Relaxed structures: La2ZnCrO6

One point defect at a time was put into La2ZnCrO6: Cr vacancy; La vacancy. The perfect cell has 40 atoms. Its lattice was held, and the atoms relaxed.

La2ZnCrO6 (R-3), spin-polarized, relaxed in r2SCAN+rVV10:
{"group": "R-3", "cell": {"a": 5.553, "c": 13.233}, "sites": [["Cr", "3b", 0, 0, 0.5], ["La", "6c", 0, 0, 0.2504], ["O", "18f", 0.015, 0.4402, 0.2479], ["Zn", "3a", 0, 0, 0]]}

A neutral Cr vacancy in La2ZnCrO6 (R-3), 40-atom cell, spin-polarized, relaxed in r2SCAN:
{"group": "R-3", "cell": {"a": 11.138, "c": 13.283}, "sites": [["Cr", "9d", 0, 0.5, 0.5], ["La", "6c", 0, 0, 0.2923], ["La", "18f", 0.001, 0.5028, 0.7574], ["O", "18f", 0.0017, 0.2873, 0.7669], ["O", "18f", 0.0275, 0.8005, 0.7445], ["O", "18f", 0.0473, 0.866, 0.4145], ["O", "18f", 0.0704, 0.1807, 0.9169], ["Zn", "3a", 0, 0, 0], ["Zn", "9e", 0, 0.5, 0]]}

A neutral Cr vacancy in La2ZnCrO6 (R-3), 40-atom cell, spin-polarized, relaxed in PBEsol:
{"group": "R-3", "cell": {"a": 11.088, "c": 13.154}, "sites": [["Cr", "9d", 0, 0.5, 0.5], ["La", "6c", 0, 0, 0.2951], ["La", "18f", 0.0022, 0.5037, 0.7573], ["O", "18f", 0.0031, 0.289, 0.7674], ["O", "18f", 0.0272, 0.8023, 0.7428], ["O", "18f", 0.0465, 0.8646, 0.4163], ["O", "18f", 0.069, 0.1816, 0.9181], ["Zn", "3a", 0, 0, 0], ["Zn", "9e", 0, 0.5, 0]]}

A neutral Cr vacancy in La2ZnCrO6 (R-3), 40-atom cell, spin-polarized, relaxed in r2SCAN+rVV10:
{"group": "R-3", "cell": {"a": 11.105, "c": 13.233}, "sites": [["Cr", "9d", 0, 0.5, 0.5], ["La", "6c", 0, 0, 0.2882], ["La", "18f", 0.0014, 0.4981, 0.2429], ["O", "18f", 0.0025, 0.2876, 0.7649], ["O", "18f", 0.0258, 0.7985, 0.745], ["O", "18f", 0.0491, 0.8693, 0.4147], ["O", "18f", 0.0685, 0.1797, 0.9159], ["Zn", "3a", 0, 0, 0], ["Zn", "9e", 0, 0.5, 0]]}

A neutral La vacancy in La2ZnCrO6 (R-3), 40-atom cell, spin-polarized, relaxed in r2SCAN:
{"group": "R3", "cell": {"a": 11.138, "c": 13.283}, "sites": [["Cr", "3a", 0, 0, 0.5025], ["Cr", "9b", 0.0127, 0.5099, 0.4965], ["La", "3a", 0, 0, 0.2454], ["La", "9b", 0.0066, 0.4989, 0.2492], ["La", "9b", 0.166, 0.8322, 0.0804], ["O", "9b", 0.008, 0.2854, 0.7539], ["O", "9b", 0.013, 0.7803, 0.7585], ["O", "9b", 0.052, 0.8903, 0.4185], ["O", "9b", 0.0523, 0.6781, 0.92], ["O", "9b", 0.0551, 0.1851, 0.9225], ["O", "9b", 0.1215, 0.4443, 0.9133], ["O", "9b", 0.1662, 0.0559, 0.5728], ["O", "9b", 0.1757, 0.1184, 0.0873], ["Zn", "3a", 0, 0, 0.9916], ["Zn", "9b", 0.1648, 0.3349, 0.331]]}

A neutral La vacancy in La2ZnCrO6 (R-3), 40-atom cell, spin-polarized, relaxed in PBEsol:
{"group": "R3", "cell": {"a": 11.088, "c": 13.154}, "sites": [["Cr", "3a", 0, 0, 0.5041], ["Cr", "9b", 0.0107, 0.5092, 0.4969], ["La", "3a", 0, 0, 0.2462], ["La", "9b", 0.0043, 0.4988, 0.25], ["La", "9b", 0.1664, 0.8316, 0.0805], ["O", "9b", 0.0103, 0.7781, 0.7582], ["O", "9b", 0.0107, 0.2877, 0.7515], ["O", "9b", 0.0508, 0.8914, 0.4179], ["O", "9b", 0.052, 0.6776, 0.9206], ["O", "9b", 0.0553, 0.1858, 0.9227], ["O", "9b", 0.1218, 0.4454, 0.9129], ["O", "9b", 0.1642, 0.0534, 0.5725], ["O", "9b", 0.1749, 0.1202, 0.0872], ["Zn", "3a", 0, 0, 0.9915], ["Zn", "9b", 0.1657, 0.3363, 0.3321]]}

A neutral La vacancy in La2ZnCrO6 (R-3), 40-atom cell, spin-polarized, relaxed in r2SCAN+rVV10:
{"group": "R3", "cell": {"a": 11.105, "c": 13.233}, "sites": [["Cr", "3a", 0, 0, 0.5032], ["Cr", "9b", 0.0125, 0.51, 0.4964], ["La", "3a", 0, 0, 0.2461], ["La", "9b", 0.0057, 0.4987, 0.2493], ["La", "9b", 0.166, 0.8323, 0.0809], ["O", "9b", 0.0078, 0.285, 0.7536], ["O", "9b", 0.012, 0.7798, 0.758], ["O", "9b", 0.0523, 0.8909, 0.4184], ["O", "9b", 0.0529, 0.6775, 0.9196], ["O", "9b", 0.0558, 0.1848, 0.9225], ["O", "9b", 0.1207, 0.4439, 0.9131], ["O", "9b", 0.1659, 0.056, 0.5731], ["O", "9b", 0.1756, 0.1178, 0.0869], ["Zn", "3a", 0, 0, 0.9917], ["Zn", "9b", 0.1652, 0.3353, 0.3314]]}
